Relaxed structures: LiGaS2

The Li and Ga atoms of LiGaS2 were arranged in different patterns on the sites that they share. All patterns used one cell of 16 atoms with 8 of these sites, and the atoms and the lattice relaxed.

LiGaS2 (Fdd2), relaxed in PBEsol (GPAW):
{"group": "Fdd2", "cell": {"a": 7.908, "b": 7.91, "c": 10.28}, "sites": [["Ga", "8a", 0, 0, 0.5], ["Li", "8a", 0, 0, 0], ["S", "16b", 0.0092, 0.2592, 0.875]]}

LiGaS2 (Fdd2), relaxed in SOGGA (VASP):
{"group": "Fdd2", "cell": {"a": 7.836, "b": 7.843, "c": 10.155}, "sites": [["Ga", "8a", 0, 0, 0.5001], ["Li", "8a", 0, 0, 0.9998], ["S", "16b", 0.0097, 0.2599, 0.8751]]}

LiGaS2 (P-4m2), relaxed in PBEsol (GPAW):
{"group": "P-4m2", "cell": {"a": 3.71, "c": 5.767}, "sites": [["Ga", "1b", 0.5, 0.5, 0], ["Li", "1d", 0, 0, 0.5], ["S", "2g", 0, 0.5, 0.238]]}

LiGaS2 (started in P-4m2), relaxed in SOGGA (VASP):
{"group": "Pmm2", "cell": {"a": 3.672, "b": 3.672, "c": 5.716}, "sites": [["Ga", "1d", 0.5, 0.5, 0], ["Li", "1a", 0, 0, 0.5001], ["S", "1b", 0, 0.5, 0.7628], ["S", "1c", 0.5, 0, 0.2371]]}

LiGaS2 (Amm2), relaxed in PBEsol (GPAW):
{"group": "Amm2", "cell": {"a": 7.745, "b": 7.663, "c": 10.771}, "sites": [["Ga", "4c", 0.2408, 0, 0.5045], ["Ga", "4e", 0.5, 0.2307, 0.7315], ["Li", "4c", 0.2392, 0, 0.9753], ["Li", "4d", 0, 0.2371, 0.7486], ["S", "2a", 0, 0, 0.3793], ["S", "2a", 0, 0, 0.8661], ["S", "2b", 0.5, 0, 0.3613], ["S", "2b", 0.5, 0, 0.8639], ["S", "8f", 0.2579, 0.2455, 0.1128]]}

LiGaS2 (Amm2), relaxed in SOGGA (VASP):
{"group": "Amm2", "cell": {"a": 7.681, "b": 7.586, "c": 10.655}, "sites": [["Ga", "4c", 0.2398, 0, 0.5065], ["Ga", "4e", 0.5, 0.231, 0.7317], ["Li", "4c", 0.2389, 0, 0.9743], ["Li", "4d", 0, 0.2396, 0.7478], ["S", "2a", 0, 0, 0.3812], ["S", "2a", 0, 0, 0.8637], ["S", "2b", 0.5, 0, 0.3619], ["S", "2b", 0.5, 0, 0.8633], ["S", "8f", 0.259, 0.2449, 0.1128]]}

LiGaS2 (Amm2), relaxed in r2SCAN (VASP):
{"group": "Amm2", "cell": {"a": 7.733, "b": 7.642, "c": 10.765}, "sites": [["Ga", "4c", 0.2393, 0, 0.5066], ["Ga", "4e", 0.5, 0.2312, 0.7316], ["Li", "4c", 0.2378, 0, 0.9745], ["Li", "4d", 0, 0.2392, 0.7483], ["S", "2a", 0, 0, 0.3826], ["S", "2a", 0, 0, 0.8632], ["S", "2b", 0.5, 0, 0.3612], ["S", "2b", 0.5, 0, 0.8614], ["S", "8f", 0.2601, 0.2468, 0.1129]]}

LiGaS2 (Pmn21), relaxed in SOGGA (VASP):
{"group": "Pmn2_1", "cell": {"a": 3.764, "b": 7.89, "c": 5.304}, "sites": [["Ga", "2a", 0, 0.6317, 0.5233], ["Li", "2a", 0, 0.1158, 0.4875], ["S", "2a", 0, 0.3826, 0.756], ["S", "2a", 0, 0.8647, 0.7333]]}

LiGaS2 (Pmn21), relaxed in r2SCAN (VASP):
{"group": "Pmn2_1", "cell": {"a": 3.797, "b": 7.924, "c": 5.365}, "sites": [["Ga", "2a", 0, 0.632, 0.5235], ["Li", "2a", 0, 0.1146, 0.4849], ["S", "2a", 0, 0.3841, 0.7593], ["S", "2a", 0, 0.8641, 0.7322]]}
